Relaxed structures from a DFT study of P on Si's site in Si3N4 (P63/m)

They can include metastable forms and reference structures, such as a clean host or a free molecule. Learned potentials proposed many of the starting structures, and made any amorphous part.

A periodic cell (N48PSi35, charge +1), relaxed in r2SCAN:
84
Lattice="3.8028 -6.5866 5.8122 -7.6055 0 5.8122 -3.8028 -6.5866 -5.8122" pbc="T T T"
N -2.779 -8.782 -2.18
N -6.168 -6.376 -2.193
N -2.441 -4.638 -2.175
N -0.983 -10.988 -0.656
Si -3.6 -9.262 -0.729
N -5.181 -8.562 -0.728
N -9.032 -6.795 -0.721
N -1.399 -6.813 -0.722
Si -6.228 -5.437 -0.73
Si -1.595 -5.084 -0.718
N -4.835 -4.402 -0.746
N -1.374 -1.989 -0.723
P -0.193 -10.507 0.726
N -0.001 -8.865 0.724
N -7.61 -8.789 0.734
N -2.786 -8.775 0.726
Si -6.018 -8.113 0.724
Si -8.993 -7.755 0.726
Si -1.395 -7.76 0.726
N -6.196 -6.387 0.72
N -2.442 -4.638 0.725
Si -4.022 -3.919 0.723
N -3.805 -2.204 0.722
Si -2.209 -1.543 0.728
N -0.984 -10.983 2.108
Si -2.427 -12.032 2.165
Si -5.389 -11.661 2.175
N -3.792 -10.98 2.184
Si -3.599 -9.26 2.181
N -5.182 -8.564 2.178
N -9.034 -6.795 2.173
N -1.392 -6.812 2.173
Si -6.228 -5.439 2.175
Si 1.377 -5.443 2.184
Si -9.202 -5.076 2.196
Si -1.598 -5.081 2.177
N -7.62 -4.4 2.165
N -4.833 -4.411 2.178
N -0.005 -4.408 2.179
Si -7.391 -2.684 2.179
Si 0.209 -2.692 2.179
N -1.374 -1.986 2.18
N -6.236 -11.21 3.631
Si -7.807 -10.492 3.63
Si -0.199 -10.486 3.633
N -7.609 -8.782 3.643
N -2.779 -8.776 3.633
N 0.007 -8.777 3.614
Si -6.014 -8.107 3.628
Si 1.605 -8.108 3.641
Si -8.996 -7.748 3.628
Si -1.384 -7.745 3.637
N -6.202 -6.388 3.629
N 1.447 -6.377 3.649
N -2.432 -4.631 3.63
Si -4.018 -3.92 3.636
N -6.59 -2.187 3.633
N -3.804 -2.198 3.64
Si -2.21 -1.527 3.628
Si -5.19 -1.164 3.634
Si -5.399 -11.663 5.07
N -3.816 -10.986 5.097
Si -3.59 -9.269 5.087
N -5.184 -8.575 5.083
N -1.4 -6.796 5.087
Si -6.228 -5.445 5.086
Si 1.375 -5.445 5.103
Si -1.591 -5.072 5.084
N -7.611 -4.408 5.083
N -4.824 -4.426 5.094
N 0.01 -4.395 5.088
Si -7.394 -2.692 5.087
N -6.288 -11.193 6.539
N -2.787 -8.764 6.538
Si -5.993 -8.122 6.54
Si -1.381 -7.747 6.54
N -6.218 -6.41 6.543
N 1.423 -6.397 6.54
N -2.424 -4.618 6.54
Si -4.014 -3.919 6.544
N -6.587 -2.193 6.539
N -5.183 -8.577 7.995
N -1.404 -6.797 7.994
N -4.825 -4.421 8.006

A periodic cell (N48PSi35, charge -1), relaxed in r2SCAN:
84
Lattice="3.8028 -6.5866 5.8122 -7.6055 0 5.8122 -3.8028 -6.5866 -5.8122" pbc="T T T"
N -2.786 -8.762 -2.176
N -6.269 -6.391 -2.163
N -2.388 -4.579 -2.201
N -4.791 -4.433 -0.776
N -0.973 -11.19 -0.682
Si -3.595 -9.234 -0.714
N -5.192 -8.547 -0.73
N -9.004 -6.785 -0.724
N -1.459 -6.765 -0.737
Si -6.205 -5.427 -0.729
Si -1.59 -5.056 -0.732
N -1.381 -1.942 -0.733
P -0.149 -11.867 0.725
N -7.608 -8.769 0.731
N -2.814 -8.722 0.726
N 0.003 -8.673 0.73
Si -6.017 -8.097 0.733
Si -1.339 -7.757 0.727
Si -8.992 -7.733 0.734
N -6.184 -6.371 0.728
N -2.417 -4.577 0.718
Si -4.01 -3.91 0.693
N -3.816 -2.195 0.716
Si -2.228 -1.517 0.718
N -0.968 -11.194 2.137
Si -2.489 -12.037 2.192
Si -5.404 -11.636 2.189
N -3.814 -10.95 2.192
Si -3.596 -9.229 2.17
N -5.193 -8.548 2.189
N -8.999 -6.786 2.191
N -1.47 -6.766 2.187
Si -6.201 -5.425 2.182
Si 1.388 -5.421 2.177
Si -9.136 -5.052 2.19
Si -1.598 -5.058 2.175
N -7.568 -4.369 2.172
N -4.803 -4.41 2.164
N -0.004 -4.379 2.178
Si 0.207 -2.666 2.18
Si -7.397 -2.643 2.177
N -1.377 -1.942 2.175
Si -0.19 -10.516 3.542
N -2.778 -8.766 3.626
N -0.02 -8.798 3.626
Si 1.57 -8.116 3.606
Si -1.383 -7.731 3.612
N -6.191 -6.369 3.636
N 1.326 -6.397 3.612
N -2.427 -4.583 3.634
Si -4.014 -3.899 3.628
N -6.586 -2.161 3.638
N -3.812 -2.188 3.616
Si -2.225 -1.517 3.632
Si -5.186 -1.144 3.633
N -6.202 -11.184 3.657
Si -7.801 -10.505 3.726
N -7.615 -8.786 3.651
Si -6.023 -8.104 3.657
Si -8.987 -7.735 3.653
Si -5.335 -11.638 5.084
N -3.768 -10.955 5.101
Si -3.592 -9.231 5.085
N -5.164 -8.537 5.088
N -1.426 -6.778 5.078
Si 1.309 -5.456 5.064
Si -6.21 -5.415 5.094
Si -1.607 -5.052 5.085
N -7.601 -4.377 5.079
N -4.815 -4.379 5.088
N -0.017 -4.365 5.08
Si -7.403 -2.66 5.087
N -6.175 -11.196 6.542
N -2.775 -8.748 6.538
Si -6.08 -8.105 6.538
Si -1.381 -7.724 6.533
N 1.262 -6.391 6.537
N -6.112 -6.328 6.538
N -2.435 -4.602 6.548
N -6.577 -2.187 6.541
Si -4.025 -3.899 6.57
N -5.165 -8.535 7.989
N -1.421 -6.776 7.994
N -4.809 -4.397 8.051

A periodic cell (N48PSi35, charge -3), relaxed in r2SCAN:
84
Lattice="3.8028 -6.5866 5.8122 -7.6055 0 5.8122 -3.8028 -6.5866 -5.8122" pbc="T T T"
N -2.784 -8.757 -2.173
N -6.248 -6.407 -2.169
N -2.429 -4.58 -2.155
N -0.993 -11.153 -0.766
Si -3.595 -9.236 -0.709
N -5.189 -8.55 -0.726
N -8.798 -6.838 -0.739
N -1.464 -6.762 -0.726
Si -6.247 -5.418 -0.74
Si -1.61 -5.05 -0.718
N -4.815 -4.429 -0.687
N -1.377 -1.94 -0.719
N -7.581 -8.794 0.748
N -2.823 -8.707 0.725
N 0.008 -8.65 0.723
Si -6.001 -8.09 0.743
Si -1.342 -7.765 0.735
Si -8.944 -7.731 0.73
N -6.197 -6.37 0.74
N -2.417 -4.581 0.746
Si -4.018 -3.916 0.73
N -3.811 -2.198 0.746
Si -2.23 -1.488 0.729
N -3.841 -10.97 2.142
Si -2.417 -11.972 2.202
Si -5.401 -11.64 2.166
Si -3.57 -9.272 2.18
N -5.17 -8.533 2.193
N -8.999 -6.78 2.194
N -1.467 -6.773 2.199
Si -6.227 -5.426 2.189
Si 1.389 -5.421 2.183
Si -1.591 -5.066 2.185
Si -9.193 -5.028 2.211
N -7.585 -4.367 2.219
N -4.811 -4.427 2.192
N -0.001 -4.375 2.181
Si 0.216 -2.658 2.179
Si -7.402 -2.647 2.191
N -1.368 -1.947 2.173
N -1.176 -10.932 2.32
N -6.195 -11.115 3.571
Si -0.263 -10.504 3.587
N -7.618 -8.771 3.634
N -2.812 -8.733 3.648
Si 1.56 -8.104 3.626
Si -1.393 -7.747 3.628
N -6.204 -6.371 3.646
N 1.325 -6.384 3.621
N -2.425 -4.607 3.639
Si -4.007 -3.918 3.63
N -6.574 -2.155 3.65
N -3.787 -2.222 3.596
Si -2.216 -1.508 3.632
Si -5.146 -1.159 3.634
Si -7.803 -10.496 3.667
N -0.015 -8.775 3.688
Si -6.015 -8.111 3.659
Si -8.986 -7.722 3.654
Si -5.483 -11.716 5.076
N -3.826 -10.983 5.058
Si -3.617 -9.277 5.087
N -5.165 -8.521 5.099
N -1.434 -6.788 5.089
Si -6.221 -5.415 5.1
Si 1.33 -5.431 5.092
Si -1.599 -5.068 5.084
N -7.61 -4.371 5.102
N -4.822 -4.383 5.079
N -0.023 -4.363 5.068
Si -7.396 -2.649 5.095
P -7.465 -12.151 5.992
N -2.785 -8.77 6.543
Si -6.077 -8.109 6.546
Si -1.387 -7.74 6.54
N 1.253 -6.379 6.547
N -6.112 -6.325 6.543
N -2.45 -4.634 6.521
N -6.554 -2.179 6.543
N -6.117 -11.143 6.585
Si -4.019 -3.911 6.551
N -5.16 -8.513 8.01
N -1.439 -6.793 7.995
N -4.827 -4.383 8.005

A periodic cell (N48PSi35, charge -2, atomic moments summing to 0.5 μB), relaxed in r2SCAN:
84
Lattice="3.8028 -6.5866 5.8122 -7.6055 0 5.8122 -3.8028 -6.5866 -5.8122" pbc="T T T"
N -2.797 -8.73 -2.189
N -6.281 -6.393 -2.17
N -2.382 -4.579 -2.178
N -1.092 -11.07 -0.801
N -4.799 -4.436 -0.755
Si -3.582 -9.256 -0.726
N -5.183 -8.545 -0.74
N -9.008 -6.785 -0.726
N -1.443 -6.772 -0.735
Si -6.217 -5.43 -0.732
Si -1.581 -5.063 -0.725
N -1.378 -1.94 -0.736
N -7.595 -8.78 0.701
N -2.817 -8.721 0.72
Si -6.009 -8.1 0.722
Si -1.335 -7.768 0.726
Si -8.968 -7.734 0.735
N -6.182 -6.375 0.724
N -2.415 -4.585 0.721
Si -4.009 -3.914 0.7
N -3.815 -2.198 0.714
Si -2.232 -1.501 0.71
N 0.012 -8.667 0.754
P 0.01 -12.087 1.052
Si -2.494 -12.029 2.175
Si -5.419 -11.638 2.187
N -0.985 -11.185 2.186
N -3.828 -10.953 2.186
Si -3.595 -9.237 2.162
N -5.187 -8.547 2.181
N -8.896 -6.805 2.198
N -1.477 -6.772 2.187
Si -6.206 -5.432 2.182
Si 1.397 -5.418 2.171
Si -9.142 -5.08 2.202
Si -1.592 -5.062 2.176
N -7.563 -4.376 2.198
N -4.803 -4.414 2.163
N -0.002 -4.374 2.174
Si -7.397 -2.657 2.179
Si 0.209 -2.658 2.176
N -1.385 -1.951 2.165
N -6.224 -11.19 3.642
Si -0.19 -10.524 3.572
N -7.602 -8.791 3.634
N -2.777 -8.778 3.621
N -0.019 -8.807 3.64
Si -6.024 -8.112 3.649
Si 1.567 -8.111 3.599
Si -1.381 -7.741 3.611
N -6.174 -6.374 3.636
N 1.303 -6.407 3.594
N -2.431 -4.591 3.627
Si -4.011 -3.898 3.617
N -6.584 -2.163 3.637
N -3.812 -2.187 3.606
Si -2.222 -1.515 3.625
Si -5.188 -1.141 3.632
Si -7.847 -10.513 3.711
Si -8.965 -7.747 3.652
Si 1.351 -5.416 5.045
Si -5.37 -11.63 5.081
N -3.781 -10.963 5.093
Si -3.595 -9.243 5.081
N -5.16 -8.536 5.083
N -1.445 -6.791 5.075
Si -6.204 -5.416 5.09
Si -1.61 -5.062 5.08
N -7.595 -4.375 5.088
N -4.815 -4.378 5.066
N -0.042 -4.376 5.076
Si -7.399 -2.655 5.088
N -2.775 -8.763 6.536
Si -6.075 -8.105 6.538
Si -1.384 -7.732 6.53
N 1.258 -6.385 6.527
N -6.106 -6.33 6.528
N -2.439 -4.616 6.537
Si -4.021 -3.907 6.543
N -6.569 -2.176 6.539
N -6.136 -11.206 6.56
N -5.156 -8.534 7.988
N -1.429 -6.781 7.988
N -4.811 -4.391 7.993

A periodic cell (N48PSi35, atomic moments summing to 0.6 μB), relaxed in r2SCAN:
84
Lattice="3.8028 -6.5866 5.8122 -7.6055 0 5.8122 -3.8028 -6.5866 -5.8122" pbc="T T T"
N -2.783 -8.761 -2.181
N -6.21 -6.38 -2.164
N -2.399 -4.607 -2.135
Si -3.981 -3.916 -2.088
N -0.937 -11.052 -0.864
Si -3.593 -9.261 -0.73
N -5.179 -8.562 -0.728
N -9.049 -6.777 -0.726
N -1.388 -6.807 -0.718
Si -6.239 -5.429 -0.711
Si -1.568 -5.077 -0.702
N -4.833 -4.408 -0.665
N -1.371 -1.975 -0.724
P -0.357 -10.533 0.725
N -0.031 -8.867 0.724
N -7.611 -8.778 0.709
N -2.806 -8.747 0.726
Si -6.016 -8.107 0.723
Si -1.396 -7.763 0.728
Si -8.996 -7.735 0.723
N -6.212 -6.386 0.735
N -2.419 -4.627 0.743
N -3.793 -2.192 0.742
Si -2.199 -1.508 0.729
Si -4.006 -3.912 0.761
Si -2.38 -12.01 2.194
Si -5.359 -11.65 2.159
N -3.767 -10.977 2.172
Si -3.592 -9.259 2.181
N -5.177 -8.561 2.175
N -9.045 -6.777 2.173
N -1.39 -6.811 2.18
Si -6.243 -5.432 2.182
Si 1.393 -5.446 2.163
Si -1.576 -5.08 2.186
Si -9.245 -5.049 2.187
N -7.636 -4.394 2.164
N -4.832 -4.413 2.195
N 0.012 -4.399 2.178
Si -7.404 -2.679 2.177
Si 0.212 -2.679 2.18
N -1.373 -1.971 2.185
N -0.939 -11.056 2.317
Si -7.781 -10.498 3.54
N -6.192 -11.173 3.592
N -7.609 -8.777 3.595
N -2.789 -8.762 3.639
Si -6.019 -8.108 3.621
Si 1.593 -8.11 3.637
Si -1.376 -7.752 3.641
Si -8.99 -7.738 3.625
N -6.204 -6.386 3.629
N 1.416 -6.389 3.618
N -2.415 -4.619 3.631
Si -4.007 -3.919 3.631
N -6.593 -2.177 3.627
N -3.807 -2.197 3.639
Si -2.215 -1.517 3.636
Si -5.19 -1.151 3.633
N 0.005 -8.786 3.659
Si -5.44 -11.634 5.079
N -3.832 -10.979 5.111
Si -3.601 -9.264 5.09
N -5.196 -8.576 5.078
N -1.4 -6.794 5.088
Si -6.217 -5.448 5.085
Si 1.423 -5.424 5.066
Si -1.565 -5.068 5.079
N -7.587 -4.397 5.098
N -4.809 -4.434 5.072
N 0.029 -4.393 5.077
Si -7.392 -2.678 5.087
N -6.355 -11.179 6.539
N -2.791 -8.756 6.54
Si -6.027 -8.149 6.535
Si -1.379 -7.744 6.541
N -6.22 -6.421 6.529
N 1.458 -6.361 6.537
N -2.398 -4.599 6.523
Si -3.996 -3.914 6.502
N -6.588 -2.177 6.539
N -4.809 -4.428 7.925
N -5.196 -8.583 7.99
N -1.402 -6.79 7.989

A periodic cell (N48PSi35, charge -3), relaxed in r2SCAN:
84
Lattice="3.8028 -6.5866 5.8122 -7.6055 0 5.8122 -3.8028 -6.5866 -5.8122" pbc="T T T"
N -2.816 -8.672 -2.19
N -6.193 -6.408 -2.196
N -2.358 -4.655 -2.133
N -1.346 -10.799 -1.026
Si -6.131 -5.396 -0.775
N -4.707 -4.442 -0.754
Si -3.539 -9.295 -0.714
N -5.16 -8.581 -0.734
N -8.99 -6.774 -0.724
N -1.333 -6.833 -0.689
Si -1.555 -5.109 -0.697
N -1.354 -1.956 -0.712
N -7.577 -8.765 0.692
N -2.798 -8.743 0.736
Si -5.94 -8.126 0.749
Si -8.948 -7.716 0.734
N -6.144 -6.38 0.701
N -2.371 -4.623 0.747
Si -3.952 -3.923 0.676
N -3.778 -2.19 0.739
Si -2.198 -1.471 0.73
N 0.029 -8.864 0.81
Si -1.346 -7.831 0.752
P -0.017 -10.645 1.174
N -4.031 -11.068 2.113
N -4.765 -4.411 2.14
Si -2.578 -11.971 2.201
N -5.115 -8.615 2.18
N -8.964 -6.783 2.19
N -1.368 -6.804 2.183
Si -6.144 -5.45 2.162
Si 1.409 -5.427 2.187
Si -1.559 -5.089 2.193
Si -9.096 -5.047 2.23
N -7.495 -4.395 2.243
N 0.021 -4.379 2.2
Si -7.367 -2.681 2.206
Si 0.222 -2.655 2.191
N -1.374 -1.977 2.172
Si -3.356 -9.466 2.256
N -1.805 -10.532 2.611
Si -0.211 -10.454 3.407
Si -7.895 -10.473 3.619
N -7.577 -8.765 3.582
Si -5.964 -8.143 3.597
Si 1.584 -8.107 3.644
Si -8.958 -7.747 3.644
N -6.129 -6.398 3.621
N 1.391 -6.405 3.612
N -2.436 -4.647 3.629
Si -3.999 -3.914 3.597
N -3.793 -2.2 3.621
Si -2.192 -1.528 3.642
N -6.319 -11.25 3.66
N 0.003 -8.741 3.696
N -2.881 -8.544 3.713
Si -1.378 -7.72 3.667
N -6.572 -2.179 3.666
Si -5.175 -1.16 3.653
N -3.735 -10.957 5.017
Si 1.359 -5.377 5.044
N -4.842 -4.382 5.03
Si -5.349 -11.616 5.07
Si -3.595 -9.226 5.096
N -5.204 -8.592 5.105
N -1.388 -6.781 5.129
Si -6.201 -5.456 5.076
Si -1.627 -5.075 5.106
N -7.573 -4.403 5.124
N -0.08 -4.397 5.096
Si -7.384 -2.681 5.11
Si -1.371 -7.76 6.549
N -6.169 -6.402 6.535
N 1.418 -6.337 6.54
N -2.542 -4.686 6.51
Si -4.048 -3.883 6.485
N -6.566 -2.152 6.549
N -5.962 -11.096 6.565
N -2.78 -8.767 6.56
Si -6.021 -8.151 6.564
N -4.829 -4.385 7.904
N -5.146 -8.569 8.02
N -1.475 -6.834 8.006
Si -1.759 -5.116 7.988

A periodic cell (N96PSi71, charge +1), relaxed in r2SCAN:
168
Lattice="0 13.1731 0 11.4083 6.5866 0 -3.8028 6.5866 -11.6244" pbc="T T T"
N -2.48 8.587 -10.897
N 1.018 11.006 -10.898
N 3.806 10.974 -10.898
Si -2.186 11.644 -10.897
Si 5.4 11.637 -10.897
Si 2.428 12.019 -10.897
N -2.413 13.354 -10.897
N 5.228 13.371 -10.898
N 1.385 15.149 -10.898
Si -0.206 15.846 -10.896
P 7.414 15.848 -10.897
N 7.605 17.488 -10.897
N -2.781 17.578 -10.898
N -0.003 17.566 -10.896
N 4.82 17.576 -10.898
Si 1.589 18.24 -10.899
Si -1.385 18.601 -10.897
Si 6.205 18.596 -10.897
N 1.406 19.964 -10.899
N 5.175 21.718 -10.898
Si 3.591 22.43 -10.899
N -1.428 6.39 -9.451
N -0.009 8.781 -9.462
Si 5.179 14.322 -9.461
N 6.629 15.366 -9.52
N 6.211 19.54 -9.453
Si -1.59 8.107 -9.427
N 2.779 8.766 -9.445
Si 0.216 10.499 -9.445
N -1.378 11.192 -9.443
N 6.236 11.197 -9.446
N 2.405 12.969 -9.445
Si -2.42 14.322 -9.442
Si 2.215 14.692 -9.445
N -1.014 15.338 -9.446
N 3.816 15.371 -9.448
Si 4.007 17.091 -9.442
N 2.428 17.794 -9.445
Si 1.383 20.913 -9.447
Si 6.018 21.274 -9.448
N 7.61 21.948 -9.448
Si 7.82 23.665 -9.445
Si -1.387 5.433 -7.992
N -2.43 8.557 -7.992
Si 3.597 9.263 -7.993
N 1.019 11 -7.995
N 3.812 10.983 -7.992
Si -2.202 11.663 -7.986
Si 5.405 11.656 -7.995
Si 2.426 12.018 -7.991
N -2.386 13.381 -7.986
N 5.251 13.394 -8.008
N 1.379 15.147 -7.995
Si -0.209 15.847 -7.99
Si 7.414 15.867 -7.992
N -0.004 17.567 -7.996
N 4.828 17.576 -7.994
N 7.611 17.571 -8.009
Si 1.588 18.243 -7.991
Si 6.223 18.606 -7.989
N 1.404 19.968 -7.994
N 5.179 21.72 -7.997
N 8.625 24.168 -7.993
N 6.59 15.362 -6.559
N -1.412 6.382 -6.539
Si 1.386 7.745 -6.54
Si -1.587 8.105 -6.531
N 0.001 8.784 -6.546
N 2.788 8.767 -6.539
Si 0.211 10.501 -6.539
Si 7.817 10.5 -6.538
N -1.376 11.204 -6.536
N 6.235 11.209 -6.54
N 2.4 12.969 -6.54
Si 5.188 14.336 -6.545
Si 2.211 14.693 -6.54
N -1.014 15.352 -6.532
N 3.803 15.369 -6.542
Si 4.012 17.087 -6.537
N 2.429 17.794 -6.54
N 6.199 19.553 -6.541
Si 8.991 20.92 -6.532
Si 6.016 21.279 -6.54
N 7.607 21.956 -6.538
N 0.002 4.395 -5.078
Si 1.594 5.073 -5.087
Si -1.383 5.432 -5.085
N 1.411 6.797 -5.087
N 5.181 8.557 -5.087
Si 3.597 9.264 -5.085
N 1.019 10.999 -5.088
N 3.807 10.981 -5.083
N 8.626 10.996 -5.084
Si 5.398 11.66 -5.088
Si 2.423 12.017 -5.086
N 5.219 13.388 -5.094
N 1.376 15.143 -5.085
N 8.981 15.143 -5.085
Si -0.206 15.853 -5.08
Si 7.399 15.854 -5.091
N 4.821 17.585 -5.085
N 7.609 17.57 -5.093
Si 9.201 18.247 -5.081
Si 6.224 18.607 -5.085
N 9.023 19.973 -5.075
N -1.014 2.187 -3.611
N 2.428 4.617 -3.632
N 6.203 6.381 -3.631
Si 1.385 7.747 -3.635
Si 6.014 8.106 -3.633
N 0.001 8.785 -3.634
N 2.789 8.764 -3.631
N 7.607 8.783 -3.627
Si 0.212 10.501 -3.634
Si 7.815 10.5 -3.633
N 6.233 11.21 -3.632
N 2.392 12.969 -3.632
N 9.999 12.966 -3.63
Si 5.189 14.332 -3.636
Si 2.215 14.69 -3.639
Si 9.818 14.693 -3.63
N 3.803 15.369 -3.629
N 6.589 15.355 -3.639
Si 4.014 17.087 -3.632
N 10.036 17.794 -3.63
Si 8.991 20.923 -3.624
Si -0.191 2.693 -2.179
N 0.005 4.398 -2.161
Si 1.6 5.077 -2.184
Si 6.228 5.431 -2.179
N 1.416 6.794 -2.181
N 5.183 8.56 -2.177
Si 3.595 9.261 -2.176
N 1.019 10.995 -2.178
N 3.8 10.981 -2.171
N 8.632 10.989 -2.176
Si 5.392 11.657 -2.182
Si 2.417 12.019 -2.18
Si 10.026 12.02 -2.181
N 5.208 13.383 -2.182
N 1.373 15.143 -2.179
N 8.98 15.133 -2.174
Si 7.399 15.85 -2.182
N 4.821 17.586 -2.176
N 7.613 17.569 -2.181
Si 9.207 18.242 -2.175
N 9.053 19.98 -2.162
Si 4.019 3.912 -0.725
N 2.425 4.605 -0.727
N 6.208 6.382 -0.726
Si 1.383 7.736 -0.727
Si 8.982 7.736 -0.71
Si 6.018 8.106 -0.727
N 0.004 8.776 -0.724
N 2.788 8.751 -0.721
N 7.62 8.784 -0.723
N 10.433 8.779 -0.65
Si 0.215 10.493 -0.726
Si 7.809 10.505 -0.73
N 6.232 11.208 -0.728
N 2.375 12.976 -0.72
N 10.014 12.954 -0.718
Si 5.186 14.326 -0.727
Si 2.213 14.693 -0.743
Si 9.821 14.687 -0.724
N 3.794 15.367 -0.711
N 6.582 15.353 -0.73
N 10.038 17.783 -0.724

A periodic cell (N96PSi71, charge -1), relaxed in r2SCAN:
168
Lattice="0 13.1731 0 11.4083 6.5866 0 -3.8028 6.5866 -11.6244" pbc="T T T"
N -2.382 8.553 -10.896
N 1.026 11.004 -10.898
N 3.792 10.97 -10.899
Si -2.28 11.64 -10.896
Si 5.379 11.649 -10.9
Si 2.422 12.024 -10.898
N -2.308 13.417 -10.896
N 5.061 13.359 -10.899
P 7.454 14.449 -10.898
N 1.366 15.144 -10.894
Si -0.22 15.854 -10.89
N -2.774 17.567 -10.898
N -0.001 17.568 -10.895
N 4.793 17.607 -10.898
N 7.611 17.653 -10.897
Si 1.589 18.241 -10.897
Si -1.385 18.605 -10.895
Si 6.272 18.568 -10.899
N 1.422 19.967 -10.9
N 5.189 21.749 -10.902
Si 3.602 22.428 -10.904
N 0.035 8.792 -9.451
Si -2.412 14.332 -9.451
N 6.639 15.149 -9.494
Si 4.011 17.1 -9.457
N -1.389 6.379 -9.437
Si -1.534 8.112 -9.44
Si 0.207 10.519 -9.449
N -1.362 11.213 -9.446
N 6.227 11.219 -9.447
N 2.377 12.971 -9.439
Si 5.118 14.3 -9.432
Si 2.195 14.697 -9.436
N -1.018 15.37 -9.424
N 3.785 15.381 -9.432
N 2.416 17.789 -9.44
N 6.144 19.563 -9.437
Si 1.404 20.913 -9.446
Si 6.013 21.272 -9.447
N 2.805 21.923 -9.447
N 7.605 21.958 -9.441
Si 7.812 23.673 -9.447
Si 7.409 15.824 -8.083
Si -1.383 5.43 -7.986
N -2.4 8.562 -8.012
Si 3.595 9.256 -7.99
N 1.019 10.996 -7.987
N 3.792 10.97 -7.992
Si -2.221 11.645 -8.015
Si 5.381 11.645 -7.99
Si 2.416 12.019 -7.987
N -2.401 13.377 -7.994
N 5.136 13.356 -7.977
N 1.368 15.143 -7.977
Si -0.214 15.853 -7.97
N 7.595 17.544 -7.999
N -0.002 17.568 -7.973
N 4.821 17.567 -7.996
Si 1.589 18.24 -7.986
Si 6.222 18.598 -8.012
N 1.415 19.966 -7.991
N 5.183 21.745 -7.989
N 8.619 24.174 -7.99
N 6.597 15.331 -6.59
N -1.412 6.38 -6.534
Si 1.381 7.74 -6.536
Si -1.593 8.106 -6.548
N 0.001 8.78 -6.541
N 2.785 8.757 -6.537
Si 0.201 10.5 -6.542
Si 7.814 10.496 -6.538
N -1.383 11.202 -6.546
N 6.229 11.204 -6.539
N 2.379 12.966 -6.532
Si 5.182 14.326 -6.545
Si 2.205 14.692 -6.526
N -1.022 15.347 -6.515
N 3.798 15.366 -6.529
Si 4.01 17.082 -6.543
N 2.425 17.79 -6.533
N 6.19 19.547 -6.546
Si 8.985 20.909 -6.541
Si 6.014 21.272 -6.544
N 7.604 21.953 -6.538
N -0.005 4.386 -5.074
Si 1.587 5.063 -5.076
Si -1.384 5.429 -5.08
N 1.407 6.79 -5.084
N 5.176 8.554 -5.09
Si 3.592 9.259 -5.086
N 1.012 10.996 -5.086
N 3.8 10.977 -5.087
N 8.622 10.994 -5.083
Si 5.392 11.656 -5.087
Si 2.414 12.017 -5.082
N 5.211 13.38 -5.087
N 1.37 15.143 -5.07
N 8.979 15.141 -5.097
Si 7.392 15.841 -5.124
N 4.815 17.578 -5.088
N 7.6 17.56 -5.095
Si 9.192 18.239 -5.094
Si 6.217 18.599 -5.095
N 9.012 19.964 -5.085
Si -0.219 15.841 -5.047
N 6.59 15.345 -3.657
N -1.008 2.157 -3.579
N 2.422 4.617 -3.624
N 6.183 6.377 -3.641
Si 1.377 7.736 -3.626
Si 6.011 8.101 -3.638
N -0.003 8.78 -3.639
N 2.781 8.761 -3.635
N 7.602 8.779 -3.639
Si 0.204 10.497 -3.633
Si 7.815 10.494 -3.628
N 6.23 11.203 -3.634
N 2.39 12.968 -3.63
N 9.993 12.962 -3.629
Si 5.187 14.331 -3.637
Si 2.21 14.694 -3.62
Si 9.813 14.687 -3.639
N 3.803 15.367 -3.63
Si 4.006 17.086 -3.63
N 10.028 17.79 -3.636
Si 8.985 20.911 -3.629
N -0.01 4.372 -2.172
Si 1.582 5.057 -2.155
Si 6.219 5.431 -2.186
N 1.405 6.791 -2.174
N 5.172 8.555 -2.186
Si 3.591 9.266 -2.183
N 1.012 11.002 -2.18
N 3.802 10.981 -2.191
N 8.624 10.982 -2.176
Si 5.393 11.656 -2.182
Si 2.419 12.016 -2.18
Si 10.026 12.013 -2.162
N 5.219 13.381 -2.184
N 1.402 15.147 -2.156
N 8.985 15.158 -2.193
Si 7.397 15.842 -2.198
N 4.822 17.583 -2.184
N 7.594 17.556 -2.184
Si 9.183 18.23 -2.186
N 8.939 19.941 -2.196
Si -0.197 2.652 -2.087
Si 4.009 3.932 -0.723
N 2.44 4.627 -0.723
N 6.181 6.383 -0.733
Si 1.391 7.746 -0.715
Si 8.922 7.712 -0.741
Si 5.999 8.109 -0.728
N 10.441 8.563 -0.676
N -0.001 8.786 -0.734
N 2.786 8.785 -0.733
N 7.588 8.794 -0.738
Si 0.206 10.5 -0.724
Si 7.814 10.512 -0.715
N 6.219 11.203 -0.73
N 2.413 12.965 -0.73
N 9.947 12.977 -0.737
Si 5.207 14.328 -0.728
Si 2.269 14.698 -0.727
Si 9.815 14.686 -0.733
N 6.607 15.337 -0.737
N 3.838 15.379 -0.72
N 10.029 17.805 -0.728
